Relaxed structures: RhCoNi4Al6

In RhCoNi4Al6, one Ni atom in 8 (site 4 of 4) was replaced by Zn or Au. All runs used one cell of 24 atoms, in which the atoms and the lattice relaxed.

RhCoNi4Al6 (Pmm2), spin-polarized, relaxed in PBEsol:
{"group": "Pmm2", "cell": {"a": 2.857, "b": 5.699, "c": 8.789}, "sites": [["Al", "2g", 0, 0.2503, 0.5011], ["Al", "2g", 0, 0.2561, 0.1727], ["Al", "2g", 0, 0.258, 0.8261], ["Co", "1d", 0.5, 0.5, 0.6628], ["Ni", "1c", 0.5, 0, 0.3348], ["Ni", "1c", 0.5, 0, 0.6659], ["Ni", "1d", 0.5, 0.5, 0.3389], ["Ni", "1d", 0.5, 0.5, 0.9987], ["Rh", "1c", 0.5, 0, 0.9989]]}

RhCoNi4Al6 (Pmm2), spin-polarized, relaxed in HSE06 (doubtful):
{"group": "Pmm2", "cell": {"a": 2.926, "b": 5.787, "c": 8.57}, "sites": [["Al", "2g", 0, 0.2511, 0.4994], ["Al", "2g", 0, 0.2539, 0.1724], ["Al", "2g", 0, 0.256, 0.8285], ["Co", "1d", 0.5, 0.5, 0.6637], ["Ni", "1c", 0.5, 0, 0.3358], ["Ni", "1c", 0.5, 0, 0.6642], ["Ni", "1d", 0.5, 0.5, 0.0031], ["Ni", "1d", 0.5, 0.5, 0.3324], ["Rh", "1c", 0.5, 0, 0.0003]]}

Zn substituting for Ni (site 4 of 4) in RhCoNi4Al6 (Pmm2), 1 in 8, spin-polarized, relaxed in r2SCAN:
{"group": "Fmm2", "cell": {"a": 5.818, "b": 11.497, "c": 17.497}, "sites": [["Al", "16e", 0.2422, 0.1284, 0.5027], ["Al", "16e", 0.2445, 0.1247, 0.3338], ["Al", "16e", 0.2497, 0.12, 0.1635], ["Co", "4a", 0, 0, 0.0802], ["Co", "4a", 0, 0, 0.5816], ["Ni", "4a", 0, 0, 0.25], ["Ni", "4a", 0, 0, 0.4182], ["Ni", "4a", 0, 0, 0.7491], ["Ni", "8c", 0, 0.2478, 0.0846], ["Ni", "8c", 0, 0.2489, 0.917], ["Rh", "8c", 0, 0.2487, 0.7481], ["Zn", "4a", 0, 0, 0.9212]]}

Zn substituting for Ni (site 4 of 4) in RhCoNi4Al6 (Pmm2), 1 in 8, spin-polarized, relaxed in PBEsol:
{"group": "Fmm2", "cell": {"a": 5.766, "b": 11.486, "c": 17.582}, "sites": [["Al", "16e", 0.2422, 0.1287, 0.5031], ["Al", "16e", 0.2443, 0.1244, 0.3338], ["Al", "16e", 0.2495, 0.1197, 0.1631], ["Co", "4a", 0, 0, 0.0793], ["Co", "4a", 0, 0, 0.5815], ["Ni", "4a", 0, 0, 0.2492], ["Ni", "4a", 0, 0, 0.4196], ["Ni", "4a", 0, 0, 0.7489], ["Ni", "8c", 0, 0.248, 0.0853], ["Ni", "8c", 0, 0.2489, 0.9168], ["Rh", "8c", 0, 0.2487, 0.7477], ["Zn", "4a", 0, 0, 0.9217]]}

Zn substituting for Ni (site 4 of 4) in RhCoNi4Al6 (Pmm2), 1 in 8, spin-polarized, relaxed in HSE06 (doubtful):
{"group": "Fmm2", "cell": {"a": 5.827, "b": 11.557, "c": 17.551}, "sites": [["Al", "16e", 0.242, 0.13, 0.4976], ["Al", "16e", 0.2434, 0.1267, 0.6663], ["Al", "16e", 0.2496, 0.121, 0.836], ["Co", "4a", 0, 0, 0.4188], ["Co", "4a", 0, 0, 0.9193], ["Ni", "4a", 0, 0, 0.249], ["Ni", "4a", 0, 0, 0.5835], ["Ni", "4a", 0, 0, 0.7488], ["Ni", "8c", 0, 0.2485, 0.9144], ["Ni", "8c", 0, 0.249, 0.084], ["Rh", "8c", 0, 0.2482, 0.2523], ["Zn", "4a", 0, 0, 0.0797]]}

Au substituting for Ni (site 4 of 4) in RhCoNi4Al6 (Pmm2), 1 in 8, spin-polarized, relaxed in r2SCAN:
{"group": "Fmm2", "cell": {"a": 5.887, "b": 11.596, "c": 17.401}, "sites": [["Al", "16e", 0.2392, 0.1294, 0.5035], ["Al", "16e", 0.2395, 0.1271, 0.3328], ["Al", "16e", 0.2492, 0.1201, 0.1639], ["Au", "4a", 0, 0, 0.9179], ["Co", "4a", 0, 0, 0.0818], ["Co", "4a", 0, 0, 0.5821], ["Ni", "4a", 0, 0, 0.2509], ["Ni", "4a", 0, 0, 0.4171], ["Ni", "4a", 0, 0, 0.7499], ["Ni", "8c", 0, 0.2474, 0.0848], ["Ni", "8c", 0, 0.25, 0.4175], ["Rh", "8c", 0, 0.2469, 0.7476]]}

Au substituting for Ni (site 4 of 4) in RhCoNi4Al6 (Pmm2), 1 in 8, spin-polarized, relaxed in PBEsol:
{"group": "Fmm2", "cell": {"a": 5.737, "b": 11.502, "c": 17.869}, "sites": [["Al", "16e", 0.2404, 0.1301, 0.4955], ["Al", "16e", 0.2416, 0.1256, 0.6677], ["Al", "16e", 0.2499, 0.1193, 0.8368], ["Au", "4a", 0, 0, 0.0793], ["Co", "4a", 0, 0, 0.4188], ["Co", "4a", 0, 0, 0.9185], ["Ni", "4a", 0, 0, 0.252], ["Ni", "4a", 0, 0, 0.5796], ["Ni", "4a", 0, 0, 0.7509], ["Ni", "8c", 0, 0.2473, 0.9132], ["Ni", "8c", 0, 0.2491, 0.5839], ["Rh", "8c", 0, 0.248, 0.2533]]}

Au substituting for Ni (site 4 of 4) in RhCoNi4Al6 (Pmm2), 1 in 8, spin-polarized, relaxed in HSE06 (doubtful):
{"group": "Fmm2", "cell": {"a": 5.956, "b": 11.675, "c": 17.212}, "sites": [["Al", "16e", 0.2386, 0.1276, 0.333], ["Al", "16e", 0.2389, 0.1292, 0.5027], ["Al", "16e", 0.2492, 0.1209, 0.1645], ["Au", "4a", 0, 0, 0.9164], ["Co", "4a", 0, 0, 0.0819], ["Co", "4a", 0, 0, 0.5823], ["Ni", "4a", 0, 0, 0.2517], ["Ni", "4a", 0, 0, 0.4158], ["Ni", "4a", 0, 0, 0.7509], ["Ni", "8c", 0, 0.2478, 0.0839], ["Ni", "8c", 0, 0.2489, 0.9178], ["Rh", "8c", 0, 0.2472, 0.7484]]}
